Relaxed structures: CuRh2S4

One point defect at a time was put into CuRh2S4: S vacancy; Cu vacancy. The perfect cell has 28 atoms. Its lattice was held, and the atoms relaxed.

CuRh2S4 (I41/amd), relaxed in PBE (Quantum ESPRESSO):
{"group": "I4_1/amd", "origin": 2, "cell": {"a": 6.977, "c": 9.867}, "sites": [["Cu", "4a", 0, 0.25, 0.875], ["Rh", "8d", 0, 0, 0.5], ["S", "16h", 0, 0.0189, 0.2596]]}

A neutral S vacancy in CuRh2S4 (I41/amd), 28-atom cell, relaxed in PBE (Quantum ESPRESSO):
27
Lattice="-4.9337 0 4.9337 -4.9337 0 -4.9337 0 -9.8674 0" pbc="T T T"
Rh -3.786 -3.656 -3.786
S -6.201 -8.482 -3.599
S -3.61 -1.348 -3.61
Cu -2.179 -7.693 -2.179
S -3.641 -3.647 -1.398
S -8.533 -8.482 -1.267
S -6.258 -6.247 -1.324
Rh -1.262 -3.665 -1.262
S -1.338 -1.313 -1.338
Rh -6.176 -8.634 -1.242
Rh -3.707 -1.255 -1.244
S -6.086 -1.135 -1.153
S -3.801 -8.752 -1.103
S -1.123 -6.039 -1.123
Cu -4.918 -4.922 0.016
Cu -0.006 -0.019 -0.006
S -6.037 -8.752 1.133
S -1.179 -3.776 1.115
S -3.802 -1.128 1.132
Rh -1.302 -6.099 1.197
Rh -6.178 -1.255 1.227
Rh -3.667 -8.612 1.266
S -3.592 -6.261 1.342
S -6.332 -3.647 1.292
Cu -2.479 -2.441 2.455
Rh -3.737 -6.099 3.632
S -3.819 -3.776 3.754

A neutral Cu vacancy in CuRh2S4 (I41/amd), 28-atom cell, relaxed in PBE (Quantum ESPRESSO):
{"group": "P-4m2", "cell": {"a": 6.977, "c": 9.867}, "sites": [["Cu", "1a", 0, 0, 0], ["Cu", "2g", 0, 0.5, 0.2517], ["Rh", "4j", 0, 0.2544, 0.6272], ["Rh", "4k", 0.2483, 0.5, 0.8742], ["S", "4j", 0, 0.232, 0.386], ["S", "4j", 0, 0.2686, 0.8665], ["S", "4k", 0.2313, 0.5, 0.6354], ["S", "4k", 0.2695, 0.5, 0.117]]}
